Crystal record: Ga5AlP2As4 (Cm)

This crystal was modelled from Ga5AlN2As4 (Cm; itself made from GaAs by substitution) by replacing N by P.

r2SCAN: meta-GGA DFT (VASP), gave the structure
HSE06: hybrid DFT (VASP), at the r2SCAN geometry
PBEsol: plane-wave DFT (VASP), relaxed for itself

Computing times, on virtual CPUs of a shared Intel Xeon server
Method | k-points | One run
r2SCAN (VASP) | 9×4×9 | 3.3 min on 12 CPUs
PBEsol (VASP) | 9×4×9 | 2.6 min on 8 CPUs
mBEEF (VASP) | 9×4×9 | 5.8 min on 8 CPUs
HSE06 (VASP) | 8×4×8 | 97 min on 16 CPUs
One run is the wall time to compute the 12-atom cell from scratch, at fixed geometry with those k-points, plus any analysis of its bands, orbitals and charges, which differs between methods. HSE06 (VASP) takes its exact exchange from every second k-point along each axis.

The formation energy's elemental references include orthorhombic P.

data_Ga5AlP2As4
_symmetry_space_group_name_H-M 'Cm'
_symmetry_Int_Tables_number 8
_cell_length_a 17.247
_cell_length_b 3.957
_cell_length_c 7.918
_cell_angle_alpha 90
_cell_angle_beta 103.25
_cell_angle_gamma 90
loop_
_atom_site_label
_atom_site_fract_x
_atom_site_fract_y
_atom_site_fract_z
P1 0.2514 0 0.8734
P2 0.915 0 0.7101
Al1 0.6657 0 0.3345
Ga1 0.9992 0 0.9918
Ga2 0.9967 0 0.5065
Ga3 0.6716 0 0.8335
Ga4 0.3353 0 0.6734
Ga5 0.3314 0 0.1599
As1 0.2504 0 0.3776
As2 0.9165 0 0.2062
As3 0.5821 0 0.545
As4 0.5846 0 0.0381

Property | Method and value
Band gap (eV) | r2SCAN gives 1.46, HSE06 gives 1.92, PBEsol gives 0.96
Formation energy (eV/atom) | r2SCAN gives −0.501, PBEsol gives −0.358
Volume per atom (Å³) | r2SCAN gives 21.92, PBEsol gives 21.84
Harmonic-mean electron mass (m_e) | r2SCAN gives 0.110, PBEsol gives 0.073

In r2SCAN the gap is direct; the valence edge is mainly As p; the conduction edge is mainly Ga s and As s.

At 0 K, the machine-learned potential PET-OMat-S finds no imaginary vibration in a supercell of 24 atoms.